Relaxed structures from a DFT study of Li on Si's site in Si3N4 (P63/m)

They can include metastable forms and reference structures, such as a clean host or a free molecule. Learned potentials proposed many of the starting structures, and made any amorphous part.

A periodic cell (LiN96Si71, charge -1, atomic moments summing to 1.4 μB), relaxed in r2SCAN:
168
Lattice="0 13.1731 0 11.4083 6.5866 0 -3.8028 6.5866 -11.6244" pbc="T T T"
N -2.295 8.544 -10.897
N 1.021 10.978 -10.898
N 3.799 10.972 -10.899
Si -2.168 11.708 -10.898
Si 5.387 11.67 -10.9
Si 2.418 12.01 -10.9
N -2.306 13.437 -10.9
N 5.185 13.377 -10.9
N 1.35 15.126 -10.901
Li 7.341 15.838 -10.897
Si -0.213 15.861 -10.898
N -2.792 17.596 -10.899
N 0.001 17.572 -10.898
N 4.799 17.596 -10.898
N 7.627 17.718 -10.897
Si 1.596 18.237 -10.897
Si -1.382 18.612 -10.898
Si 6.179 18.632 -10.896
N 1.408 19.964 -10.896
N 5.187 21.741 -10.896
Si 3.597 22.432 -10.896
Si 2.196 14.681 -9.451
N 3.772 15.354 -9.453
N -1.401 6.364 -9.43
Si -1.588 8.094 -9.44
N 0.017 8.778 -9.409
Si 0.213 10.489 -9.442
N -1.36 11.219 -9.446
N 6.221 11.204 -9.444
N 2.371 12.954 -9.447
Si 5.187 14.33 -9.43
Si -2.405 14.353 -9.444
N -1.019 15.384 -9.436
Si 4.017 17.058 -9.446
N 2.428 17.783 -9.443
N 6.163 19.568 -9.435
Si 1.388 20.909 -9.44
Si 6.019 21.291 -9.442
N 2.797 21.919 -9.445
N 7.61 21.965 -9.444
Si 7.809 23.686 -9.444
N 6.498 15.328 -9.312
Si -1.383 5.426 -7.981
N -2.415 8.561 -7.979
Si 3.593 9.249 -7.99
N 1.018 10.992 -7.988
N 3.793 10.959 -7.993
Si 5.38 11.646 -7.987
Si -2.213 11.66 -8.004
Si 2.421 12.012 -7.993
N 5.152 13.347 -7.971
N -2.39 13.387 -8
N 1.37 15.133 -7.993
Si 7.38 15.815 -8.013
Si -0.202 15.855 -7.987
N 0.005 17.568 -7.974
N 4.806 17.59 -7.988
N 7.604 17.565 -8.041
Si 1.599 18.235 -7.989
Si 6.212 18.597 -7.998
N 1.418 19.959 -7.987
N 5.184 21.735 -7.987
N 8.618 24.172 -7.986
N -1.405 6.375 -6.528
Si 1.383 7.735 -6.535
Si -1.592 8.102 -6.538
N 0.004 8.776 -6.528
N 2.788 8.75 -6.537
Si 0.204 10.494 -6.542
Si 7.811 10.497 -6.536
N -1.381 11.202 -6.548
N 6.224 11.193 -6.535
N 2.383 12.961 -6.54
Si 5.197 14.325 -6.546
Si 2.217 14.687 -6.545
N 6.602 15.34 -6.508
N -1.018 15.351 -6.546
N 3.808 15.364 -6.541
Si 4.012 17.078 -6.538
N 2.427 17.784 -6.531
N 6.197 19.547 -6.542
Si 8.992 20.914 -6.541
Si 6.019 21.273 -6.538
N 7.608 21.953 -6.539
N 0.001 4.387 -5.069
Si 1.591 5.062 -5.079
Si -1.382 5.425 -5.078
N 1.412 6.787 -5.081
N 5.181 8.55 -5.087
Si 3.596 9.256 -5.089
N 1.013 10.994 -5.09
N 3.801 10.972 -5.092
N 8.619 10.998 -5.084
Si 5.391 11.653 -5.084
Si 2.418 12.013 -5.09
N 5.213 13.375 -5.083
N 1.385 15.143 -5.095
N 8.991 15.139 -5.077
Si -0.203 15.838 -5.093
Si 7.403 15.838 -5.077
N 4.817 17.582 -5.085
N 7.606 17.56 -5.096
Si 9.196 18.241 -5.093
Si 6.221 18.598 -5.089
N 9.017 19.963 -5.093
N -1.003 15.341 -3.662
N 2.425 4.616 -3.625
N 6.189 6.373 -3.638
Si 1.385 7.742 -3.632
Si 6.018 8.099 -3.632
N 0.003 8.779 -3.63
N 2.785 8.763 -3.638
N 7.608 8.777 -3.637
Si 0.205 10.497 -3.637
Si 7.813 10.492 -3.631
N 6.227 11.194 -3.635
N 2.393 12.963 -3.641
N 10.001 12.961 -3.625
Si 5.189 14.323 -3.633
Si 2.21 14.691 -3.635
Si 9.821 14.687 -3.629
N 6.593 15.339 -3.625
N 3.808 15.363 -3.641
Si 4.011 17.08 -3.632
N 10.028 17.782 -3.64
Si 9 20.913 -3.631
Si -0.224 2.642 -2.157
Si 1.59 5.071 -2.17
Si 6.224 5.425 -2.183
N 1.417 6.8 -2.175
N 5.17 8.545 -2.185
Si 3.598 9.267 -2.19
N 1.013 10.999 -2.187
N 3.807 10.979 -2.195
N 8.609 11.005 -2.182
Si 5.4 11.651 -2.179
Si 2.421 12.012 -2.19
Si 10.015 12.011 -2.17
N 5.221 13.374 -2.179
N 1.389 15.148 -2.192
N 8.988 15.149 -2.18
Si 7.397 15.836 -2.177
N 7.595 17.547 -2.182
N 4.82 17.58 -2.184
Si 9.182 18.233 -2.188
N 8.954 19.934 -2.206
N -0.001 4.393 -2.128
N 10.299 8.744 -0.859
N 3.819 15.366 -0.762
Si 4.017 3.903 -0.73
N 2.443 4.634 -0.726
N 6.175 6.368 -0.729
Si 8.99 7.744 -0.746
Si 1.398 7.767 -0.73
Si 5.999 8.094 -0.726
N 0.004 8.792 -0.726
N 2.785 8.797 -0.738
N 7.575 8.767 -0.725
Si 0.204 10.512 -0.729
Si 7.819 10.471 -0.726
N 6.229 11.196 -0.726
N 2.401 12.951 -0.742
N 9.965 12.981 -0.732
Si 5.191 14.324 -0.728
Si 2.215 14.681 -0.729
Si 9.821 14.705 -0.726
N 6.6 15.333 -0.722
N 10.025 17.792 -0.732

A periodic cell (LiN96Si71, charge +1, atomic moments summing to 1.5 μB), relaxed in r2SCAN:
168
Lattice="0 13.1731 0 11.4083 6.5866 0 -3.8028 6.5866 -11.6244" pbc="T T T"
N -2.307 8.791 -10.898
N -2.961 9.968 -10.891
N 1.065 10.973 -10.898
N 3.82 10.98 -10.897
Si -1.965 11.63 -10.899
Si 5.403 11.677 -10.898
Si 2.446 12.027 -10.9
N -2.457 13.28 -10.897
N 5.24 13.393 -10.899
Li 7.248 14.555 -10.902
N 1.342 15.133 -10.901
Si -0.228 15.852 -10.899
N -2.787 17.61 -10.895
N -0.021 17.577 -10.897
N 4.75 17.599 -10.902
Si 1.586 18.222 -10.896
Si -1.387 18.631 -10.896
Si 5.684 18.952 -10.898
N 1.42 19.953 -10.897
N 5.177 21.713 -10.894
Si 3.592 22.446 -10.895
N -1.454 6.432 -9.456
Si 2.18 14.681 -9.451
N -1.036 15.33 -9.458
N 3.762 15.352 -9.458
N 7.621 21.961 -9.457
Si -1.535 8.154 -9.364
N 0.05 8.788 -9.432
Si 0.304 10.493 -9.416
N 6.23 11.198 -9.442
N -1.254 11.263 -9.4
N 2.381 12.961 -9.445
Si -2.431 14.305 -9.44
Si 5.177 14.342 -9.408
Si 3.984 17.039 -9.415
N 2.417 17.782 -9.439
N 6.132 19.596 -9.432
Si 1.415 20.897 -9.442
Si 6.023 21.355 -9.418
N 2.805 21.925 -9.443
Si 7.82 23.689 -9.442
N 6.532 15.286 -9.328
N 7.62 17.578 -8.092
Si -1.399 5.454 -7.987
N -2.394 8.623 -7.968
Si 3.59 9.265 -7.98
N 1.068 10.984 -7.962
N 3.805 10.969 -7.993
N 8.617 11.012 -7.991
Si -2.198 11.661 -7.98
Si 5.389 11.654 -7.982
Si 2.449 12.032 -7.977
N -2.407 13.38 -7.989
N 5.137 13.351 -7.964
N 1.358 15.145 -7.999
Si 7.367 15.832 -8.03
Si -0.225 15.851 -8
N -0.024 17.577 -8.009
N 4.808 17.593 -7.998
Si 1.578 18.236 -7.988
Si 6.222 18.583 -7.995
N 1.41 19.963 -7.989
N 5.185 21.755 -7.977
N 6.202 19.552 -6.557
N -1.416 6.396 -6.534
Si 1.386 7.744 -6.534
Si -1.584 8.126 -6.52
N 0.011 8.789 -6.528
N 2.791 8.756 -6.534
Si 0.221 10.505 -6.526
Si 7.811 10.506 -6.534
N -1.365 11.215 -6.534
N 6.229 11.204 -6.534
N 2.388 12.979 -6.53
Si 5.196 14.337 -6.542
Si 2.213 14.704 -6.55
N -1.022 15.363 -6.548
N 3.806 15.378 -6.549
N 6.605 15.355 -6.521
Si 4.009 17.09 -6.539
N 2.42 17.789 -6.542
Si 8.989 20.927 -6.536
Si 6.018 21.281 -6.528
N 7.605 21.962 -6.544
N -0.001 4.401 -5.074
Si 1.591 5.072 -5.088
Si -1.384 5.438 -5.081
N 1.408 6.796 -5.084
N 5.177 8.558 -5.083
Si 3.594 9.266 -5.081
N 1.021 11.005 -5.075
N 3.799 10.984 -5.08
N 8.618 11.012 -5.085
Si 5.39 11.664 -5.087
Si 2.421 12.029 -5.079
N 5.213 13.386 -5.083
N 1.382 15.161 -5.102
N 8.991 15.152 -5.072
Si -0.208 15.853 -5.091
Si 7.401 15.851 -5.084
N 4.822 17.598 -5.097
N 7.612 17.572 -5.102
Si 9.202 18.256 -5.082
Si 6.229 18.61 -5.095
N 9.018 19.977 -5.093
N -1.005 2.185 -3.653
Si 2.217 14.718 -3.654
N 2.435 4.627 -3.637
N 6.196 6.388 -3.645
Si 1.381 7.749 -3.637
Si 6.014 8.113 -3.63
N 0.003 8.788 -3.619
N 2.779 8.769 -3.63
N 7.606 8.79 -3.633
Si 0.21 10.507 -3.63
Si 7.806 10.503 -3.64
N 6.218 11.2 -3.633
N 2.383 12.988 -3.628
N 10.001 12.966 -3.618
Si 5.192 14.331 -3.636
Si 9.824 14.695 -3.631
N 6.597 15.345 -3.629
N 3.815 15.376 -3.642
Si 4.023 17.09 -3.648
N 10.037 17.794 -3.635
Si 8.998 20.924 -3.631
Si 1.6 5.072 -2.191
Si 6.252 5.443 -2.196
N 1.394 6.791 -2.185
N 5.156 8.556 -2.182
Si 3.575 9.265 -2.174
N 1.014 11.011 -2.173
N 3.78 10.991 -2.158
N 8.607 11.008 -2.181
Si 5.382 11.65 -2.184
Si 2.404 12.042 -2.178
Si 10.02 11.998 -2.179
N 5.214 13.377 -2.179
N 1.404 15.211 -2.203
N 8.989 15.168 -2.184
Si 7.394 15.852 -2.186
N 4.867 17.573 -2.211
N 7.61 17.556 -2.178
Si 9.193 18.242 -2.188
N 8.94 19.939 -2.208
Si -0.242 2.661 -2.144
N 0.009 4.407 -2.082
Si 4.106 3.906 -0.755
N 2.546 4.672 -0.773
Si 8.977 7.757 -0.765
N 10.326 8.71 -0.845
Si 7.784 10.451 -0.764
Si 2.268 14.743 -0.809
N 6.184 6.374 -0.731
Si 1.372 7.715 -0.731
Si 5.98 8.094 -0.728
N 2.766 8.742 -0.716
N 0.018 8.787 -0.709
N 7.561 8.764 -0.721
Si 0.215 10.515 -0.724
N 6.217 11.195 -0.731
N 2.348 13.021 -0.71
N 9.934 13.009 -0.74
Si 5.219 14.311 -0.727
Si 9.828 14.77 -0.744
N 6.609 15.339 -0.723
N 3.853 15.375 -0.74
N 10.034 17.786 -0.728

A periodic cell (LiN96Si71, charge +3), relaxed in r2SCAN:
168
Lattice="0 13.1731 0 11.4083 6.5866 0 -3.8028 6.5866 -11.6244" pbc="T T T"
N -2.598 8.406 -10.893
N 0.989 11.017 -10.893
N 3.765 10.955 -10.9
Si 5.349 11.585 -10.898
Si -1.653 11.926 -10.889
Si 2.411 12.03 -10.894
N 5.245 13.319 -10.894
Li 7.547 13.296 -10.858
N -2.371 13.419 -10.885
N 1.391 15.139 -10.888
N 7.398 15.709 -10.893
Si -0.189 15.841 -10.881
N 0.014 17.553 -10.883
N 4.788 17.586 -10.893
N -2.818 17.677 -10.894
Si 1.602 18.231 -10.892
Si -1.335 18.602 -10.891
Si 5.715 18.952 -10.895
N 1.417 19.952 -10.901
N 5.158 21.732 -10.898
Si 3.549 22.42 -10.905
N 6.716 15.216 -9.622
N -0.022 8.761 -9.474
N 6.229 11.202 -9.452
Si 5.196 14.308 -9.48
N 3.83 15.355 -9.459
N 7.613 21.982 -9.459
N -1.415 6.378 -9.439
Si -1.617 8.099 -9.437
N 2.761 8.767 -9.44
Si 0.267 10.447 -9.414
N -1.314 11.23 -9.423
N 2.396 12.968 -9.442
Si -2.417 14.378 -9.395
Si 2.217 14.688 -9.43
N -1.006 15.36 -9.423
Si 3.989 17.06 -9.409
N 2.43 17.786 -9.431
N 6.134 19.613 -9.431
Si 1.375 20.893 -9.444
Si 6.01 21.372 -9.42
Si 7.825 23.697 -9.431
N 7.603 17.581 -8.163
Si 7.427 15.856 -8.093
Si -1.374 5.434 -7.972
N -2.41 8.581 -7.999
Si 3.577 9.281 -7.982
N 1.041 10.984 -7.979
N 3.809 10.994 -7.998
Si -2.221 11.68 -7.99
Si 5.4 11.665 -7.986
Si 2.429 12.029 -7.98
N -2.403 13.398 -7.978
N 5.248 13.4 -8.016
N 1.387 15.151 -7.981
Si -0.196 15.854 -7.955
N 0.004 17.568 -7.971
N 4.827 17.571 -7.993
Si 1.59 18.249 -7.973
Si 6.211 18.601 -7.996
N 1.404 19.97 -7.984
N 5.175 21.769 -7.98
N 8.626 24.182 -7.985
N -1.384 11.218 -6.551
Si 5.201 14.351 -6.56
N 6.601 15.383 -6.624
N 6.2 19.557 -6.557
N -1.408 6.388 -6.529
Si 1.386 7.753 -6.531
Si -1.585 8.112 -6.536
N 0.001 8.791 -6.544
N 2.788 8.772 -6.531
Si 0.207 10.506 -6.528
Si 7.815 10.509 -6.529
N 6.234 11.216 -6.541
N 2.395 12.975 -6.533
Si 2.217 14.699 -6.522
N -1.006 15.362 -6.497
N 3.809 15.377 -6.542
Si 4.008 17.091 -6.525
N 2.428 17.8 -6.524
Si 8.996 20.937 -6.507
Si 6.016 21.29 -6.531
N 7.608 21.964 -6.538
Si 1.594 5.082 -5.069
Si -1.381 5.44 -5.072
N 1.41 6.804 -5.078
N 5.182 8.56 -5.08
Si 3.599 9.271 -5.077
N 1.014 11.01 -5.082
N 3.808 10.989 -5.08
N 8.63 11.003 -5.08
Si 5.399 11.671 -5.09
Si 2.422 12.025 -5.08
N 5.231 13.4 -5.107
N 8.978 15.146 -5.095
N 1.379 15.153 -5.068
Si 7.399 15.863 -5.134
N 4.818 17.599 -5.082
N 7.608 17.581 -5.13
Si 9.199 18.261 -5.085
Si 6.223 18.615 -5.091
N 9.032 19.988 -5.058
N 0.003 4.404 -5.032
Si -0.202 15.859 -5.027
Si 5.192 14.342 -3.65
N 6.59 15.369 -3.668
N 2.42 4.631 -3.603
N 6.202 6.387 -3.635
Si 1.384 7.762 -3.636
Si 6.023 8.112 -3.631
N -0.004 8.792 -3.624
N 2.792 8.77 -3.619
N 7.614 8.79 -3.617
Si 0.207 10.51 -3.634
Si 7.814 10.504 -3.638
N 6.236 11.216 -3.635
N 2.396 12.977 -3.625
N 9.998 12.969 -3.607
Si 2.221 14.7 -3.626
Si 9.813 14.702 -3.641
N 3.807 15.38 -3.624
Si 4.011 17.094 -3.633
N 10.03 17.8 -3.633
Si 9.005 20.938 -3.602
N -1.001 2.205 -3.538
Si 1.581 5.095 -2.164
Si 6.23 5.443 -2.185
N 1.391 6.811 -2.166
N 5.192 8.563 -2.171
Si 3.608 9.269 -2.174
N 1.018 11.012 -2.178
N 3.808 10.983 -2.167
N 8.631 10.984 -2.168
Si 5.397 11.66 -2.188
Si 2.43 12.022 -2.184
Si 10.015 12.012 -2.168
N 5.214 13.383 -2.194
N 1.395 15.17 -2.163
N 8.974 15.18 -2.193
Si 7.379 15.869 -2.207
N 4.842 17.572 -2.183
N 7.609 17.582 -2.183
Si 9.2 18.253 -2.185
Si -0.177 2.681 -2.068
N 9.05 19.986 -2.147
N -0.002 4.406 -2
Si 1.383 7.791 -0.75
Si 7.792 10.473 -0.754
Si 9.811 14.785 -0.751
Si 4.069 3.862 -0.746
N 2.488 4.644 -0.733
N 6.199 6.382 -0.722
Si 9.003 7.722 -0.683
Si 6.02 8.103 -0.724
N 0.004 8.811 -0.705
N 2.793 8.772 -0.711
N 7.634 8.767 -0.7
Si 0.218 10.527 -0.734
N 6.235 11.201 -0.727
N 2.391 12.965 -0.717
N 9.935 13.026 -0.735
Si 5.176 14.308 -0.736
Si 2.185 14.684 -0.725
N 3.78 15.349 -0.694
N 6.563 15.355 -0.746
N 10.028 17.785 -0.721
N 10.518 8.633 -0.54

A periodic cell (LiN96Si71, charge -2, atomic moments summing to 0.7 μB), relaxed in r2SCAN:
168
Lattice="0 13.1731 0 11.4083 6.5866 0 -3.8028 6.5866 -11.6244" pbc="T T T"
N -2.312 8.537 -10.897
N 1.025 10.975 -10.897
N 3.8 10.97 -10.898
Si -2.171 11.688 -10.898
Si 5.383 11.682 -10.9
Si 2.416 12.007 -10.899
N -2.316 13.428 -10.9
N 5.173 13.384 -10.9
N 1.333 15.117 -10.901
Li 7.345 15.77 -10.897
Si -0.221 15.866 -10.898
N -2.791 17.602 -10.898
N -0.004 17.573 -10.899
N 4.785 17.609 -10.899
N 7.623 17.697 -10.897
Si 1.594 18.235 -10.898
Si -1.381 18.63 -10.898
Si 6.18 18.621 -10.898
N 1.417 19.962 -10.896
N 5.189 21.741 -10.896
Si 3.598 22.43 -10.896
Si -1.603 8.113 -9.482
Si 2.185 14.678 -9.453
N 3.754 15.352 -9.456
N -1.385 6.37 -9.427
N 0.026 8.776 -9.399
Si 0.213 10.48 -9.442
N -1.352 11.232 -9.441
N 6.22 11.209 -9.445
N 2.364 12.952 -9.446
Si -2.409 14.35 -9.445
Si 5.185 14.347 -9.431
N -1.025 15.385 -9.435
Si 4.018 17.052 -9.446
N 2.424 17.777 -9.443
N 6.169 19.566 -9.437
Si 1.383 20.91 -9.44
Si 6.021 21.288 -9.444
N 2.801 21.914 -9.445
N 7.609 21.969 -9.443
Si 7.809 23.691 -9.446
N 6.455 15.367 -9.296
Si -1.379 5.435 -7.988
N -2.417 8.566 -7.989
Si 3.592 9.249 -7.993
N 1.02 10.992 -7.987
N 3.793 10.959 -7.993
Si -2.212 11.662 -8.002
Si 5.377 11.654 -7.99
Si 2.42 12.012 -7.991
N -2.393 13.392 -7.997
N 5.145 13.35 -7.972
N 1.362 15.128 -7.991
Si 7.373 15.816 -8.028
Si -0.206 15.857 -7.987
N 0.003 17.567 -7.971
N 4.795 17.607 -7.987
N 7.607 17.572 -8.033
Si 1.598 18.231 -7.991
Si 6.213 18.596 -7.998
N 1.423 19.955 -7.985
N 5.184 21.735 -7.988
N 8.618 24.177 -7.987
Si -1.597 8.108 -6.551
Si 5.2 14.332 -6.551
N -1.405 6.379 -6.529
Si 1.379 7.735 -6.537
N 0.003 8.778 -6.522
N 2.786 8.75 -6.539
Si 0.204 10.494 -6.542
Si 7.811 10.503 -6.538
N -1.378 11.209 -6.544
N 6.222 11.196 -6.538
N 2.383 12.963 -6.538
Si 2.216 14.691 -6.544
N 6.604 15.343 -6.506
N -1.021 15.354 -6.545
N 3.807 15.368 -6.545
Si 4.011 17.083 -6.54
N 2.423 17.782 -6.529
N 6.198 19.549 -6.541
Si 8.99 20.918 -6.537
Si 6.018 21.274 -6.539
N 7.606 21.958 -6.538
N -0.001 4.388 -5.071
Si 1.59 5.062 -5.079
Si -1.382 5.428 -5.081
N 1.411 6.788 -5.081
N 5.178 8.552 -5.088
Si 3.593 9.258 -5.09
N 1.013 10.996 -5.089
N 3.799 10.974 -5.095
N 8.616 11.004 -5.085
Si 5.389 11.658 -5.087
Si 2.417 12.017 -5.088
N 5.212 13.379 -5.086
N 1.385 15.143 -5.093
N 8.993 15.142 -5.079
Si -0.203 15.839 -5.09
Si 7.404 15.838 -5.079
N 4.816 17.585 -5.085
N 7.606 17.562 -5.091
Si 9.195 18.246 -5.09
Si 6.221 18.599 -5.088
N 9.013 19.968 -5.089
N -1.002 15.344 -3.662
N 2.427 4.619 -3.626
N 6.188 6.376 -3.637
Si 1.381 7.742 -3.632
Si 6.016 8.101 -3.631
N 0.003 8.784 -3.628
N 2.78 8.765 -3.64
N 7.604 8.782 -3.636
Si 0.206 10.502 -3.634
Si 7.81 10.498 -3.631
N 6.221 11.192 -3.639
N 2.393 12.967 -3.641
N 10.002 12.964 -3.628
Si 5.187 14.324 -3.634
Si 2.205 14.697 -3.622
Si 9.822 14.689 -3.631
N 6.594 15.34 -3.625
N 3.806 15.363 -3.648
Si 4.011 17.078 -3.631
N 10.029 17.787 -3.637
Si 9.001 20.921 -3.624
Si 1.591 5.071 -2.169
Si 6.222 5.425 -2.182
N 1.417 6.803 -2.176
N 5.161 8.539 -2.186
Si 3.593 9.269 -2.191
N 1.014 11.003 -2.185
N 3.805 10.977 -2.201
N 8.598 11.023 -2.187
Si 5.398 11.649 -2.179
Si 2.424 12.02 -2.184
Si 10.017 12.011 -2.171
N 5.226 13.371 -2.183
N 1.385 15.15 -2.182
N 8.99 15.149 -2.18
Si 7.397 15.836 -2.175
N 7.595 17.547 -2.18
N 4.821 17.58 -2.185
Si 9.18 18.24 -2.185
N 8.947 19.937 -2.205
Si -0.232 2.643 -2.141
N 0.001 4.398 -2.134
N 10.254 8.786 -0.874
N 3.828 15.363 -0.772
Si 4.017 3.893 -0.728
N 2.451 4.645 -0.73
N 6.167 6.365 -0.729
Si 1.393 7.763 -0.728
Si 8.988 7.76 -0.745
Si 5.987 8.091 -0.723
N 0.004 8.796 -0.726
N 2.778 8.798 -0.739
N 7.555 8.766 -0.724
Si 0.204 10.518 -0.726
Si 7.821 10.466 -0.728
N 6.225 11.189 -0.729
N 2.418 12.956 -0.746
N 9.971 12.98 -0.732
Si 5.187 14.324 -0.729
Si 2.2 14.699 -0.688
Si 9.824 14.702 -0.725
N 6.605 15.329 -0.723
N 10.024 17.797 -0.73

A periodic cell (LiN96Si71, atomic moments summing to 2.1 μB), relaxed in r2SCAN:
168
Lattice="0 13.1731 0 11.4083 6.5866 0 -3.8028 6.5866 -11.6244" pbc="T T T"
N -2.294 8.541 -10.9
N 1.022 10.988 -10.899
N 3.803 10.978 -10.898
Si -2.167 11.715 -10.9
Si 5.394 11.663 -10.898
Si 2.422 12.014 -10.901
N -2.308 13.441 -10.898
N 5.195 13.38 -10.896
N 1.358 15.133 -10.902
Li 7.37 15.841 -10.898
Si -0.211 15.863 -10.905
N -2.785 17.6 -10.899
N 0.005 17.575 -10.896
N 4.81 17.594 -10.893
N 7.626 17.722 -10.892
Si 1.595 18.247 -10.898
Si -1.378 18.618 -10.899
Si 6.181 18.646 -10.897
N 1.412 19.972 -10.895
N 5.19 21.749 -10.894
Si 3.6 22.437 -10.893
Si 2.194 14.687 -9.452
N 3.777 15.369 -9.451
N -1.397 6.366 -9.427
Si -1.576 8.093 -9.45
N 0.019 8.784 -9.409
N 2.799 8.755 -9.442
Si 0.215 10.496 -9.444
N -1.361 11.225 -9.447
N 6.229 11.205 -9.443
N 2.389 12.964 -9.448
Si 5.143 14.315 -9.43
Si -2.402 14.361 -9.445
N -1.01 15.384 -9.44
Si 4.003 17.08 -9.449
N 2.426 17.796 -9.44
N 6.161 19.576 -9.434
Si 1.393 20.916 -9.439
Si 6.019 21.303 -9.439
N 7.612 21.967 -9.445
Si 7.818 23.685 -9.445
N 6.512 15.314 -9.298
N 7.601 17.57 -8.052
Si -1.377 5.425 -7.98
N -2.422 8.546 -7.985
Si 3.595 9.256 -7.988
N 1.018 11 -7.991
N 3.797 10.968 -7.994
Si 5.389 11.638 -7.986
Si -2.203 11.669 -8.004
Si 2.422 12.015 -7.993
N -2.387 13.391 -8.001
N 5.184 13.354 -7.976
N 1.377 15.14 -7.993
Si 7.402 15.838 -7.964
Si -0.2 15.855 -7.989
N 0.01 17.567 -7.972
N 4.821 17.573 -7.994
Si 1.597 18.245 -7.985
Si 6.209 18.611 -7.998
N 1.422 19.968 -7.986
N 5.186 21.742 -7.983
N 8.624 24.173 -7.987
N -1.405 6.373 -6.526
Si 1.385 7.742 -6.535
Si -1.591 8.096 -6.529
N -0.001 8.78 -6.532
N 2.789 8.757 -6.536
Si 0.208 10.498 -6.542
Si 7.818 10.497 -6.536
N -1.379 11.202 -6.55
N 6.233 11.197 -6.536
N 2.395 12.963 -6.543
Si 5.203 14.328 -6.533
Si 2.222 14.687 -6.545
N -1.01 15.353 -6.546
N 3.814 15.362 -6.541
N 6.604 15.352 -6.496
Si 4.014 17.077 -6.535
N 2.434 17.789 -6.534
N 6.197 19.551 -6.542
Si 8.999 20.92 -6.54
Si 6.022 21.28 -6.536
N 7.614 21.953 -6.537
N 0.008 4.391 -5.067
Si 1.599 5.069 -5.08
Si -1.379 5.425 -5.075
N 1.416 6.793 -5.082
N 5.184 8.552 -5.086
Si 3.601 9.259 -5.088
N 1.016 10.997 -5.09
N 3.807 10.975 -5.091
N 8.627 10.994 -5.084
Si 5.399 11.652 -5.083
Si 2.424 12.014 -5.092
N 5.221 13.376 -5.08
N 1.391 15.144 -5.097
N 8.992 15.141 -5.073
Si -0.195 15.843 -5.096
Si 7.407 15.843 -5.061
N 4.82 17.583 -5.085
N 7.61 17.565 -5.1
Si 9.202 18.247 -5.093
Si 6.223 18.601 -5.088
N 9.024 19.968 -5.094
N -1 15.345 -3.667
N 2.426 4.619 -3.623
N 6.195 6.376 -3.638
Si 1.391 7.744 -3.631
Si 6.022 8.101 -3.634
N 0.009 8.78 -3.63
N 2.79 8.765 -3.638
N 7.614 8.775 -3.636
Si 0.21 10.498 -3.636
Si 7.82 10.489 -3.632
N 6.238 11.199 -3.631
N 2.399 12.963 -3.644
N 10.004 12.963 -3.623
Si 5.191 14.327 -3.63
Si 2.215 14.687 -3.639
Si 9.827 14.69 -3.625
N 6.594 15.345 -3.617
N 3.808 15.367 -3.641
Si 4.012 17.084 -3.631
N 10.031 17.783 -3.641
Si 9.004 20.912 -3.632
Si -0.21 2.649 -2.179
Si 1.596 5.077 -2.168
Si 6.226 5.428 -2.184
N 1.416 6.802 -2.173
N 5.178 8.55 -2.186
Si 3.603 9.271 -2.192
N 1.018 11.001 -2.187
N 3.813 10.982 -2.196
N 8.621 10.991 -2.175
Si 5.403 11.656 -2.179
Si 2.426 12.014 -2.191
Si 10.015 12.019 -2.168
N 5.227 13.378 -2.178
N 1.391 15.144 -2.192
N 8.991 15.155 -2.179
Si 7.4 15.841 -2.171
N 4.821 17.587 -2.184
N 7.6 17.553 -2.181
Si 9.19 18.229 -2.188
N 8.971 19.935 -2.199
N -0.002 4.393 -2.116
N 10.32 8.73 -0.854
N 3.824 15.371 -0.763
Si 4.019 3.909 -0.731
N 2.443 4.636 -0.725
N 6.186 6.374 -0.729
Si 8.974 7.736 -0.748
Si 1.402 7.772 -0.73
Si 6.001 8.099 -0.728
N 0.007 8.794 -0.727
N 2.79 8.799 -0.742
N 7.582 8.775 -0.722
Si 0.212 10.513 -0.729
Si 7.814 10.482 -0.72
N 6.233 11.204 -0.724
N 2.407 12.956 -0.744
N 9.963 12.988 -0.733
Si 5.196 14.329 -0.728
Si 2.225 14.684 -0.729
Si 9.823 14.714 -0.725
N 6.603 15.34 -0.718
N 10.031 17.793 -0.729
